Relaxed structures: Ti2VB2

In Ti2VB2, every V atom was replaced by Nb, Mo or Re. Each began in the structure of Ti2VB2, and the atoms and the lattice relaxed within its symmetry.

Ti2VB2 (P4/mbm), relaxed in BEEF-vdW (VASP):
{"group": "P4/mbm", "cell": {"a": 5.934, "c": 3.16}, "sites": [["B", "4h", 0.107, 0.393, 0.5], ["Ti", "4g", 0.1821, 0.6821, 0], ["V", "2b", 0, 0, 0.5]]}

Ti2VB2 (P4/mbm), relaxed in rev-vdW-DF2 (VASP):
{"group": "P4/mbm", "cell": {"a": 5.914, "c": 3.146}, "sites": [["B", "4h", 0.1069, 0.3931, 0.5], ["Ti", "4g", 0.1826, 0.6826, 0], ["V", "2b", 0, 0, 0.5]]}

Ti2VB2 (P4/mbm), relaxed in r2SCAN+SOC (our DFT code):
{"group": "P4/mbm", "cell": {"a": 5.925, "c": 3.156}, "sites": [["B", "4h", 0.1071, 0.3929, 0.5], ["Ti", "4g", 0.1821, 0.6821, 0], ["V", "2b", 0, 0, 0.5]]}

Ti2VB2 (P4/mbm), relaxed in HSE06 (our DFT code):
{"group": "P4/mbm", "cell": {"a": 5.908, "c": 3.134}, "sites": [["B", "4h", 0.108, 0.392, 0.5], ["Ti", "4g", 0.1819, 0.6819, 0], ["V", "2b", 0, 0, 0.5]]}

Ti2VB2 (P4/mbm), relaxed in LDA (CP2K):
{"group": "P4/mbm", "cell": {"a": 5.835, "c": 3.099}, "sites": [["B", "4h", 0.1069, 0.3931, 0.5], ["Ti", "4g", 0.1824, 0.6824, 0], ["V", "2b", 0, 0, 0.5]]}

Ti2NbB2 (P4/mbm), relaxed in PBEsol (our DFT code):
{"group": "P4/mbm", "cell": {"a": 6.091, "c": 3.167}, "sites": [["B", "4h", 0.1036, 0.3964, 0.5], ["Nb", "2b", 0, 0, 0.5], ["Ti", "4g", 0.1804, 0.6804, 0]]}

Ti2NbB2 (P4/mbm), relaxed in BEEF-vdW (VASP):
{"group": "P4/mbm", "cell": {"a": 6.141, "c": 3.203}, "sites": [["B", "4h", 0.1032, 0.3968, 0.5], ["Nb", "2b", 0, 0, 0.5], ["Ti", "4g", 0.1804, 0.6804, 0]]}

Ti2NbB2 (P4/mbm), relaxed in rev-vdW-DF2 (VASP):
{"group": "P4/mbm", "cell": {"a": 6.128, "c": 3.19}, "sites": [["B", "4h", 0.1029, 0.3971, 0.5], ["Nb", "2b", 0, 0, 0.5], ["Ti", "4g", 0.1808, 0.6808, 0]]}

Ti2NbB2 (P4/mbm), relaxed in r2SCAN+SOC (our DFT code):
{"group": "P4/mbm", "cell": {"a": 6.135, "c": 3.198}, "sites": [["B", "4h", 0.103, 0.397, 0.5], ["Nb", "2b", 0, 0, 0.5], ["Ti", "4g", 0.1807, 0.6807, 0]]}

Ti2NbB2 (P4/mbm), relaxed in HSE06 (our DFT code):
{"group": "P4/mbm", "cell": {"a": 6.12, "c": 3.182}, "sites": [["B", "4h", 0.104, 0.396, 0.5], ["Nb", "2b", 0, 0, 0.5], ["Ti", "4g", 0.1804, 0.6804, 0]]}

Ti2MoB2 (P4/mbm), relaxed in PBEsol (our DFT code):
{"group": "P4/mbm", "cell": {"a": 5.981, "c": 3.136}, "sites": [["B", "4h", 0.1064, 0.3936, 0.5], ["Mo", "2b", 0, 0, 0.5], ["Ti", "4g", 0.1819, 0.6819, 0]]}

Ti2MoB2 (P4/mbm), relaxed in BEEF-vdW (VASP):
{"group": "P4/mbm", "cell": {"a": 6.032, "c": 3.168}, "sites": [["B", "4h", 0.1058, 0.3942, 0.5], ["Mo", "2b", 0, 0, 0.5], ["Ti", "4g", 0.182, 0.682, 0]]}

Ti2MoB2 (P4/mbm), relaxed in rev-vdW-DF2 (VASP):
{"group": "P4/mbm", "cell": {"a": 6.009, "c": 3.154}, "sites": [["B", "4h", 0.1057, 0.3942, 0.5], ["Mo", "2b", 0, 0, 0.5], ["Ti", "4g", 0.1824, 0.6824, 0]]}

Ti2MoB2 (P4/mbm), relaxed in r2SCAN+SOC (our DFT code):
{"group": "P4/mbm", "cell": {"a": 6.02, "c": 3.16}, "sites": [["B", "4h", 0.1056, 0.3944, 0.5], ["Mo", "2b", 0, 0, 0.5], ["Ti", "4g", 0.1825, 0.6825, 0]]}

Ti2MoB2 (P4/mbm), relaxed in HSE06 (our DFT code):
{"group": "P4/mbm", "cell": {"a": 5.999, "c": 3.146}, "sites": [["B", "4h", 0.1062, 0.3938, 0.5], ["Mo", "2b", 0, 0, 0.5], ["Ti", "4g", 0.1826, 0.6826, 0]]}

Ti2MoB2 (P4/mbm), relaxed in LDA (CP2K):
{"group": "P4/mbm", "cell": {"a": 5.933, "c": 3.109}, "sites": [["B", "4h", 0.1056, 0.3944, 0.5], ["Mo", "2b", 0, 0, 0.5], ["Ti", "4g", 0.1821, 0.6821, 0]]}

Ti2ReB2 (P4/mbm), relaxed in BEEF-vdW (VASP):
{"group": "P4/mbm", "cell": {"a": 5.943, "c": 3.171}, "sites": [["B", "4h", 0.1084, 0.3916, 0.5], ["Re", "2b", 0, 0, 0.5], ["Ti", "4g", 0.1801, 0.6801, 0]]}

Ti2ReB2 (P4/mbm), relaxed in rev-vdW-DF2 (VASP):
{"group": "P4/mbm", "cell": {"a": 5.927, "c": 3.16}, "sites": [["B", "4h", 0.1082, 0.3918, 0.5], ["Re", "2b", 0, 0, 0.5], ["Ti", "4g", 0.1805, 0.6805, 0]]}

Ti2ReB2 (P4/mbm), relaxed in r2SCAN+SOC (our DFT code):
{"group": "P4/mbm", "cell": {"a": 5.926, "c": 3.167}, "sites": [["B", "4h", 0.1085, 0.3915, 0.5], ["Re", "2b", 0, 0, 0.5], ["Ti", "4g", 0.1804, 0.6804, 0]]}

Ti2ReB2 (P4/mbm), relaxed in HSE06 (our DFT code):
{"group": "P4/mbm", "cell": {"a": 5.908, "c": 3.153}, "sites": [["B", "4h", 0.1087, 0.3913, 0.5], ["Re", "2b", 0, 0, 0.5], ["Ti", "4g", 0.1803, 0.6803, 0]]}

Ti2NbB2 (P4/mbm), held on the lattice of Ti2VB2, relaxed in r2SCAN (our DFT code):
{"group": "P4/mbm", "cell": {"a": 5.925, "c": 3.155}, "sites": [["B", "4h", 0.1036, 0.3964, 0.5], ["Nb", "2b", 0, 0, 0.5], ["Ti", "4g", 0.1807, 0.6807, 0]]}

Ti2NbB2 (P4/mbm), held on the lattice of Ti2VB2, relaxed in PBEsol (our DFT code):
{"group": "P4/mbm", "cell": {"a": 5.886, "c": 3.129}, "sites": [["B", "4h", 0.1041, 0.3959, 0.5], ["Nb", "2b", 0, 0, 0.5], ["Ti", "4g", 0.1804, 0.6804, 0]]}

Ti2NbB2 (P4/mbm), held on the lattice of Ti2VB2, relaxed in BEEF-vdW (VASP):
{"group": "P4/mbm", "cell": {"a": 5.934, "c": 3.16}, "sites": [["B", "4h", 0.1039, 0.3961, 0.5], ["Nb", "2b", 0, 0, 0.5], ["Ti", "4g", 0.1803, 0.6803, 0]]}

Ti2NbB2 (P4/mbm), held on the lattice of Ti2VB2, relaxed in rev-vdW-DF2 (VASP):
{"group": "P4/mbm", "cell": {"a": 5.914, "c": 3.146}, "sites": [["B", "4h", 0.1035, 0.3965, 0.5], ["Nb", "2b", 0, 0, 0.5], ["Ti", "4g", 0.1807, 0.6807, 0]]}

Ti2NbB2 (P4/mbm), held on the lattice of Ti2VB2, relaxed in r2SCAN+SOC (our DFT code):
{"group": "P4/mbm", "cell": {"a": 5.925, "c": 3.156}, "sites": [["B", "4h", 0.1036, 0.3964, 0.5], ["Nb", "2b", 0, 0, 0.5], ["Ti", "4g", 0.1807, 0.6807, 0]]}

Ti2NbB2 (P4/mbm), held on the lattice of Ti2VB2, relaxed in HSE06 (our DFT code):
{"group": "P4/mbm", "cell": {"a": 5.908, "c": 3.134}, "sites": [["B", "4h", 0.1045, 0.3955, 0.5], ["Nb", "2b", 0, 0, 0.5], ["Ti", "4g", 0.1805, 0.6805, 0]]}
